Relaxed structures: BaPt3

In BaPt3, every Pt atom was replaced by Cu or Au. Each began in the structure of BaPt3, and the atoms and the lattice relaxed within its symmetry.

BaPt3 (R-3m), relaxed in vdW-DF-cx (VASP):
{"group": "R-3m", "cell": {"a": 4.551, "c": 16.031}, "sites": [["Ba", "3a", 0, 0, 0], ["Pt", "3b", 0, 0, 0.5], ["Pt", "6c", 0, 0, 0.185]]}

BaPt3 (R-3m), relaxed in SOGGA11 (VASP):
{"group": "R-3m", "cell": {"a": 4.592, "c": 16.583}, "sites": [["Ba", "3a", 0, 0, 0], ["Pt", "3b", 0, 0, 0.5], ["Pt", "6c", 0, 0, 0.176]]}

BaPt3 (R-3m), relaxed in r2SCAN+SOC (our DFT code):
{"group": "R-3m", "cell": {"a": 4.567, "c": 16.366}, "sites": [["Ba", "3a", 0, 0, 0], ["Pt", "3b", 0, 0, 0.5], ["Pt", "6c", 0, 0, 0.182]]}

BaPt3 (R-3m), relaxed in HSEsol (our DFT code):
{"group": "R-3m", "cell": {"a": 4.537, "c": 16.092}, "sites": [["Ba", "3a", 0, 0, 0], ["Pt", "3b", 0, 0, 0.5], ["Pt", "6c", 0, 0, 0.1808]]}

BaPt3 (R-3m), relaxed in HSE06 (our DFT code):
{"group": "R-3m", "cell": {"a": 4.576, "c": 16.275}, "sites": [["Ba", "3a", 0, 0, 0], ["Pt", "3b", 0, 0, 0.5], ["Pt", "6c", 0, 0, 0.1805]]}

BaCu3 (R-3m), relaxed in r2SCAN (our DFT code) (doubtful: two programs disagree under PBEsol):
{"group": "R-3m", "cell": {"a": 4.238, "c": 16.461}, "sites": [["Ba", "3a", 0, 0, 0], ["Cu", "3b", 0, 0, 0.5], ["Cu", "6c", 0, 0, 0.1866]]}

BaCu3 (R-3m), relaxed in PBEsol (our DFT code) (doubtful: two programs disagree under PBEsol):
{"group": "R-3m", "cell": {"a": 4.207, "c": 16.132}, "sites": [["Ba", "3a", 0, 0, 0], ["Cu", "3b", 0, 0, 0.5], ["Cu", "6c", 0, 0, 0.1874]]}

BaCu3 (R-3m), relaxed in vdW-DF-cx (VASP):
{"group": "R-3m", "cell": {"a": 4.228, "c": 16.118}, "sites": [["Ba", "3a", 0, 0, 0], ["Cu", "3b", 0, 0, 0.5], ["Cu", "6c", 0, 0, 0.1895]]}

BaCu3 (R-3m), relaxed in SOGGA11 (VASP):
{"group": "R-3m", "cell": {"a": 4.385, "c": 17.019}, "sites": [["Ba", "3a", 0, 0, 0], ["Cu", "3b", 0, 0, 0.5], ["Cu", "6c", 0, 0, 0.1855]]}

BaCu3 (R-3m), relaxed in r2SCAN+SOC (our DFT code):
{"group": "R-3m", "cell": {"a": 4.237, "c": 16.457}, "sites": [["Ba", "3a", 0, 0, 0], ["Cu", "3b", 0, 0, 0.5], ["Cu", "6c", 0, 0, 0.1866]]}

BaCu3 (R-3m), relaxed in HSEsol (our DFT code):
{"group": "R-3m", "cell": {"a": 4.265, "c": 16.21}, "sites": [["Ba", "3a", 0, 0, 0], ["Cu", "3b", 0, 0, 0.5], ["Cu", "6c", 0, 0, 0.1874]]}

BaCu3 (R-3m), relaxed in HSE06 (our DFT code):
{"group": "R-3m", "cell": {"a": 4.335, "c": 16.458}, "sites": [["Ba", "3a", 0, 0, 0], ["Cu", "3b", 0, 0, 0.5], ["Cu", "6c", 0, 0, 0.1877]]}

BaAu3 (R-3m), relaxed in PBEsol (our DFT code):
{"group": "R-3m", "cell": {"a": 4.694, "c": 15.965}, "sites": [["Au", "3b", 0, 0, 0.5], ["Au", "6c", 0, 0, 0.2028], ["Ba", "3a", 0, 0, 0]]}

BaAu3 (R-3m), relaxed in vdW-DF-cx (VASP):
{"group": "R-3m", "cell": {"a": 4.708, "c": 15.82}, "sites": [["Au", "3b", 0, 0, 0.5], ["Au", "6c", 0, 0, 0.2062], ["Ba", "3a", 0, 0, 0]]}

BaAu3 (R-3m), relaxed in SOGGA11 (VASP):
{"group": "R-3m", "cell": {"a": 4.755, "c": 16.866}, "sites": [["Au", "3b", 0, 0, 0.5], ["Au", "6c", 0, 0, 0.1941], ["Ba", "3a", 0, 0, 0]]}

BaAu3 (R-3m), relaxed in r2SCAN+SOC (our DFT code):
{"group": "R-3m", "cell": {"a": 4.718, "c": 16.272}, "sites": [["Au", "3b", 0, 0, 0.5], ["Au", "6c", 0, 0, 0.2028], ["Ba", "3a", 0, 0, 0]]}

BaAu3 (R-3m), relaxed in HSEsol (our DFT code):
{"group": "R-3m", "cell": {"a": 4.71, "c": 16.059}, "sites": [["Au", "3b", 0, 0, 0.5], ["Au", "6c", 0, 0, 0.2009], ["Ba", "3a", 0, 0, 0]]}

BaAu3 (R-3m), relaxed in HSE06 (our DFT code):
{"group": "R-3m", "cell": {"a": 4.772, "c": 16.26}, "sites": [["Au", "3b", 0, 0, 0.5], ["Au", "6c", 0, 0, 0.2017], ["Ba", "3a", 0, 0, 0]]}

BaCu3 (R-3m), held on the lattice of BaPt3, relaxed in r2SCAN (our DFT code):
{"group": "R-3m", "cell": {"a": 4.575, "c": 16.297}, "sites": [["Ba", "3a", 0, 0, 0], ["Cu", "3b", 0, 0, 0.5], ["Cu", "6c", 0, 0, 0.1844]]}

BaCu3 (R-3m), held on the lattice of BaPt3, relaxed in PBEsol (our DFT code):
{"group": "R-3m", "cell": {"a": 4.546, "c": 16.119}, "sites": [["Ba", "3a", 0, 0, 0], ["Cu", "3b", 0, 0, 0.5], ["Cu", "6c", 0, 0, 0.1844]]}

BaCu3 (R-3m), held on the lattice of BaPt3, relaxed in vdW-DF-cx (VASP):
{"group": "R-3m", "cell": {"a": 4.551, "c": 16.03}, "sites": [["Ba", "3a", 0, 0, 0], ["Cu", "3b", 0, 0, 0.5], ["Cu", "6c", 0, 0, 0.1873]]}

BaCu3 (R-3m), held on the lattice of BaPt3, relaxed in SOGGA11 (VASP):
{"group": "R-3m", "cell": {"a": 4.592, "c": 16.584}, "sites": [["Ba", "3a", 0, 0, 0], ["Cu", "3b", 0, 0, 0.5], ["Cu", "6c", 0, 0, 0.1824]]}

BaCu3 (R-3m), held on the lattice of BaPt3, relaxed in r2SCAN+SOC (our DFT code):
{"group": "R-3m", "cell": {"a": 4.567, "c": 16.367}, "sites": [["Ba", "3a", 0, 0, 0], ["Cu", "3b", 0, 0, 0.5], ["Cu", "6c", 0, 0, 0.1842]]}

BaCu3 (R-3m), held on the lattice of BaPt3, relaxed in HSEsol (our DFT code):
{"group": "R-3m", "cell": {"a": 4.537, "c": 16.091}, "sites": [["Ba", "3a", 0, 0, 0], ["Cu", "3b", 0, 0, 0.5], ["Cu", "6c", 0, 0, 0.1862]]}

BaCu3 (R-3m), held on the lattice of BaPt3, relaxed in HSE06 (our DFT code):
{"group": "R-3m", "cell": {"a": 4.577, "c": 16.276}, "sites": [["Ba", "3a", 0, 0, 0], ["Cu", "3b", 0, 0, 0.5], ["Cu", "6c", 0, 0, 0.1873]]}
